Relaxed structures: BeHgZn2Te4

In BeHgZn2Te4, one Te atom in 16 (next to 2 Be and 2 Hg) was replaced by As, Br or Sb. All runs used one cell of 32 atoms, in which the atoms and the lattice relaxed.

BeHgZn2Te4 (Pmm2), relaxed in PBEsol (VASP):
{"group": "Pmm2", "cell": {"a": 4.262, "b": 4.269, "c": 12.275}, "sites": [["Be", "1d", 0.5, 0.5, 0.4904], ["Hg", "1a", 0, 0, 0.7405], ["Te", "1b", 0, 0.5, 0.1347], ["Te", "1b", 0, 0.5, 0.5942], ["Te", "1c", 0.5, 0, 0.3846], ["Te", "1c", 0.5, 0, 0.8868], ["Zn", "1a", 0, 0, 0.259], ["Zn", "1d", 0.5, 0.5, 0.0099]]}

As substituting for Te (next to 2 Be and 2 Hg) in BeHgZn2Te4 (Pmm2), 1 in 16, relaxed in PBEsol (VASP):
{"group": "Fmm2", "cell": {"a": 8.443, "b": 16.92, "c": 24.566}, "sites": [["As", "4a", 0, 0, 0.96], ["Be", "8c", 0, 0.1194, 0.0018], ["Be", "8c", 0, 0.1245, 0.5031], ["Hg", "8b", 0.25, 0.25, 0.3776], ["Hg", "8d", 0.2164, 0, 0.8869], ["Te", "4a", 0, 0, 0.1816], ["Te", "4a", 0, 0, 0.45], ["Te", "4a", 0, 0, 0.6827], ["Te", "8c", 0, 0.2484, 0.952], ["Te", "8c", 0, 0.2493, 0.1828], ["Te", "16e", 0.2495, 0.121, 0.8079], ["Te", "16e", 0.2498, 0.1247, 0.5565], ["Zn", "8b", 0.25, 0.25, 0.1196], ["Zn", "8c", 0, 0.1237, 0.2455], ["Zn", "8c", 0, 0.1256, 0.7454], ["Zn", "8d", 0.2483, 0, 0.6195]]}

Br substituting for Te (next to 2 Be and 2 Hg) in BeHgZn2Te4 (Pmm2), 1 in 16, relaxed in PBEsol (VASP):
{"group": "Fmm2", "cell": {"a": 8.487, "b": 16.98, "c": 24.956}, "sites": [["Be", "8c", 0, 0.1226, 0.492], ["Be", "8c", 0, 0.1263, 0.9953], ["Br", "4a", 0, 0, 0.5362], ["Hg", "8b", 0.25, 0.25, 0.1195], ["Hg", "8d", 0.2387, 0, 0.1245], ["Te", "4a", 0, 0, 0.0467], ["Te", "4a", 0, 0, 0.3169], ["Te", "4a", 0, 0, 0.8167], ["Te", "8c", 0, 0.2466, 0.5463], ["Te", "8c", 0, 0.2498, 0.8194], ["Te", "16e", 0.2488, 0.1242, 0.942], ["Te", "16e", 0.2494, 0.1281, 0.6949], ["Zn", "8b", 0.25, 0.25, 0.3805], ["Zn", "8c", 0, 0.1265, 0.7561], ["Zn", "8c", 0, 0.1267, 0.2559], ["Zn", "8d", 0.2493, 0, 0.8785]]}

Sb substituting for Te (next to 2 Be and 2 Hg) in BeHgZn2Te4 (Pmm2), 1 in 16, relaxed in PBEsol (VASP):
{"group": "Fmm2", "cell": {"a": 8.448, "b": 17.043, "c": 24.725}, "sites": [["Be", "8c", 0, 0.1238, 0.5038], ["Be", "8c", 0, 0.1276, 0.0048], ["Hg", "8b", 0.25, 0.25, 0.3783], ["Hg", "8d", 0.227, 0, 0.8815], ["Sb", "4a", 0, 0, 0.9592], ["Te", "4a", 0, 0, 0.1821], ["Te", "4a", 0, 0, 0.4505], ["Te", "4a", 0, 0, 0.6828], ["Te", "8c", 0, 0.2485, 0.4524], ["Te", "8c", 0, 0.2496, 0.1829], ["Te", "16e", 0.2488, 0.1256, 0.558], ["Te", "16e", 0.2494, 0.1236, 0.3067], ["Zn", "8b", 0.25, 0.25, 0.1205], ["Zn", "8c", 0, 0.1245, 0.2445], ["Zn", "8c", 0, 0.1255, 0.7449], ["Zn", "8d", 0.2493, 0, 0.6198]]}
